Crystal record: C4H12Br4FeN (F-43m)

This crystal was built from C4H12Br4FeP (F-43m) by replacing P by N.

VASP relaxed the cell in HSE06+D3, with PBE PAW potentials (H, C, N, Fe, Br), a 520 eV cutoff, Gaussian smearing of 0.02 eV, 25% exact exchange screened at 0.2 1/Å, and energies, forces and stresses corrected to twice the k-points along each axis by r2SCAN's change. A copy was also relaxed with r2SCAN+D3(BJ) (our DFT code).

Computing times, on virtual CPUs of a shared AMD EPYC server
Method | k-points | One run
HSE06+D3 (VASP) | 2×2×2 | not given
r2SCAN+D3(BJ) (our DFT code) | 4×4×4 | 75 s on 1 CPU
DD-RSH-CAM (VASP) | 2×2×2 | not given
One run is the wall time to compute the 22-atom cell from scratch, at fixed geometry with those k-points, plus any analysis of its bands, orbitals and charges, which differs between methods. One run of DD-RSH-CAM (VASP) leaves out the run for its permittivity. Semilocal runs correct the energies, forces and stresses of HSE06+D3 (VASP) for a coarse k-mesh, and a single run's time leaves them out.

The formation energy's elemental references include the Br2 molecule and diamond-cubic C. HSE06+D3 (VASP): In tests on layered crystals, this functional mostly had a layer's own lattice within 1%, but put the layers 2 to 3% too far apart. The HSE06+D3 k-mesh is coarse, which can put its gap about 0.05 eV off. The spins were started parallel, and another order may lie lower.

data_C4H12Br4FeN
_symmetry_space_group_name_H-M 'F-43m'
_symmetry_Int_Tables_number 216
_cell_length_a 11.083
_cell_length_b 11.083
_cell_length_c 11.083
_cell_angle_alpha 90
_cell_angle_beta 90
_cell_angle_gamma 90
loop_
_atom_site_label
_atom_site_fract_x
_atom_site_fract_y
_atom_site_fract_z
H1 0.1163 0.1163 0.2697
C1 0.1724 0.1724 0.3276
N1 0.25 0.25 0.25
Fe1 0.25 0.25 0.75
Br1 0.1279 0.1279 0.8721

Method | Band gap (eV) | Formation energy (eV/atom) | Spin moment per atom (μB) | Volume per atom (Å³)
HSE06+D3 | 3.20 | n/a | 0.23 | 15.47
r2SCAN+D3(BJ) | 1.87 | −0.417 | 0.23 | 15.00

In HSE06+D3 the valence edge is mainly Br p; the conduction edge is mainly Fe d. The hybrid DD-RSH-CAM in the program VASP disagrees on the band gap, giving 6.02 eV. Local-orbital LDA in the program SIESTA disagrees on the band gap, giving 0.96 eV. PBEsol+DMFT in the program w2dynamics has no result, as it moved more charge than its fixed density allows.

At 0 K, rVV10 in our DFT code finds no imaginary vibration at the zone centre.